Relaxed structures: CrMoAs2

Films of CrMoAs2 with (010) faces were cut to different thicknesses. Each has the bulk's composition, and bare surfaces. Indices refer to the conventional cell of the ordered crystal (Pmc21). The in-plane lattice was held at the bulk's, and all atoms relaxed.

CrMoAs2 (Pmc21), relaxed in r2SCAN+rVV10:
{"group": "Pmc2_1", "cell": {"a": 3.295, "b": 6.228, "c": 5.829}, "sites": [["As", "2a", 0, 0.3347, 0.686], ["As", "2b", 0.5, 0.1945, 0.3083], ["Cr", "2b", 0.5, 0.4319, 0.9825], ["Mo", "2a", 0, 0.064, 0.0042]]}

The (010) surface of CrMoAs2 (Pmc21), 6.2 Å film, relaxed in r2SCAN:
8
Lattice="5.844 0 0 0 3.3086 0 0 0 18.4598" pbc="T T F"
Mo 0.053 0 6.803
As 1.805 1.654 7.238
As 3.99 0 8.235
Cr 5.729 1.654 8.787
Cr 2.807 1.654 9.673
As 1.068 0 10.225
As 4.727 1.654 11.221
Mo 2.975 0 11.657

The (010) surface of CrMoAs2 (Pmc21), 6.2 Å film, relaxed in PBEsol:
8
Lattice="5.7842 0 0 0 3.264 0 0 0 18.4598" pbc="T T F"
Mo 0.053 0 6.795
As 1.8 1.632 7.279
As 3.935 0 8.225
Cr 5.671 1.632 8.806
Cr 2.779 1.632 9.654
As 1.043 0 10.235
As 4.692 1.632 11.181
Mo 2.945 0 11.665

The (010) surface of CrMoAs2 (Pmc21), 6.2 Å film, relaxed in r2SCAN+rVV10:
8
Lattice="5.8292 0 0 0 3.2942 0 0 0 18.4598" pbc="T T F"
Mo 0.05 0 6.793
As 1.802 1.647 7.242
As 3.982 0 8.237
Cr 5.715 1.647 8.793
Cr 2.8 1.647 9.667
As 1.067 0 10.222
As 4.716 1.647 11.218
Mo 2.964 0 11.666

The (010) surface of CrMoAs2 (Pmc21), 12.5 Å film, relaxed in r2SCAN:
16
Lattice="5.844 0 0 0 3.3086 0 0 0 24.698" pbc="T T F"
Mo 0.066 0 6.743
As 1.781 1.654 7.246
As 4.049 0 8.247
Cr 5.747 1.654 8.821
Cr 2.807 1.654 9.604
As 1.089 0 10.266
As 4.686 1.654 11.144
Mo 2.929 0 11.942
Mo 0.007 0 12.756
As 1.764 1.654 13.554
As 4.011 0 14.432
Cr 5.729 1.654 15.094
Cr 2.825 1.654 15.877
As 1.127 0 16.451
As 4.703 1.654 17.452
Mo 2.988 0 17.955

The (010) surface of CrMoAs2 (Pmc21), 12.5 Å film, relaxed in PBEsol:
16
Lattice="5.7842 0 0 0 3.264 0 0 0 24.698" pbc="T T F"
Mo 0.073 0 6.758
As 1.792 1.632 7.284
As 3.983 0 8.235
Cr 5.691 1.632 8.828
Cr 2.772 1.632 9.607
As 1.06 0 10.278
As 4.649 1.632 11.123
Mo 2.896 0 11.945
Mo 0.004 0 12.753
As 1.757 1.632 13.575
As 3.952 0 14.42
Cr 5.664 1.632 15.091
Cr 2.799 1.632 15.87
As 1.091 0 16.463
As 4.684 1.632 17.414
Mo 2.965 0 17.94

The (010) surface of CrMoAs2 (Pmc21), 12.5 Å film, relaxed in r2SCAN+rVV10:
16
Lattice="5.8292 0 0 0 3.2942 0 0 0 24.698" pbc="T T F"
Mo 0.065 0 6.746
As 1.783 1.647 7.256
As 4.035 0 8.251
Cr 5.733 1.647 8.826
Cr 2.799 1.647 9.609
As 1.081 0 10.272
As 4.679 1.647 11.141
Mo 2.922 0 11.943
Mo 0.007 0 12.755
As 1.764 1.647 13.557
As 3.996 0 14.426
Cr 5.713 1.647 15.089
Cr 2.819 1.647 15.872
As 1.12 0 16.447
As 4.698 1.647 17.442
Mo 2.979 0 17.952

The (010) surface of CrMoAs2 (Pmc21), 18.7 Å film, relaxed in r2SCAN:
24
Lattice="5.844 0 0 0 3.3086 0 0 0 30.9363" pbc="T T F"
Mo 0.071 0 6.741
As 1.786 1.654 7.244
As 4.053 0 8.246
Cr 5.752 1.654 8.818
Cr 2.81 1.654 9.603
As 1.091 0 10.266
As 4.694 1.654 11.14
Mo 2.935 0 11.94
Mo 0.013 0 12.748
As 1.785 1.654 13.555
As 4.006 0 14.439
Cr 5.735 1.654 15.049
Cr 2.813 1.654 15.887
As 1.084 0 16.498
As 4.707 1.654 17.381
Mo 2.935 0 18.188
Mo 0.013 0 18.996
As 1.772 1.654 19.796
As 4.013 0 20.67
Cr 5.732 1.654 21.333
Cr 2.83 1.654 22.118
As 1.131 0 22.69
As 4.708 1.654 23.693
Mo 2.993 0 24.195

The (010) surface of CrMoAs2 (Pmc21), 18.7 Å film, relaxed in PBEsol:
24
Lattice="5.7842 0 0 0 3.264 0 0 0 30.9363" pbc="T T F"
Mo 0.079 0 6.756
As 1.798 1.632 7.283
As 3.989 0 8.234
Cr 5.698 1.632 8.828
Cr 2.778 1.632 9.606
As 1.064 0 10.281
As 4.656 1.632 11.121
Mo 2.902 0 11.948
Mo 0.009 0 12.742
As 1.776 1.632 13.578
As 3.953 0 14.432
Cr 5.674 1.632 15.055
Cr 2.782 1.632 15.882
As 1.061 0 16.504
As 4.668 1.632 17.359
Mo 2.901 0 18.194
Mo 0.01 0 18.988
As 1.764 1.632 19.816
As 3.956 0 20.656
Cr 5.67 1.632 21.331
Cr 2.806 1.632 22.109
As 1.097 0 22.702
As 4.69 1.632 23.654
Mo 2.971 0 24.18

The (010) surface of CrMoAs2 (Pmc21), 18.7 Å film, relaxed in r2SCAN+rVV10:
24
Lattice="5.8292 0 0 0 3.2942 0 0 0 30.9363" pbc="T T F"
Mo 0.07 0 6.75
As 1.788 1.647 7.26
As 4.039 0 8.256
Cr 5.739 1.647 8.829
Cr 2.802 1.647 9.614
As 1.083 0 10.277
As 4.686 1.647 11.143
Mo 2.927 0 11.947
Mo 0.012 0 12.752
As 1.785 1.647 13.563
As 3.992 0 14.439
Cr 5.72 1.647 15.049
Cr 2.805 1.647 15.887
As 1.077 0 16.497
As 4.699 1.647 17.373
Mo 2.927 0 18.184
Mo 0.012 0 18.989
As 1.771 1.647 19.793
As 3.998 0 20.659
Cr 5.717 1.647 21.323
Cr 2.824 1.647 22.107
As 1.125 0 22.681
As 4.703 1.647 23.677
Mo 2.984 0 24.186
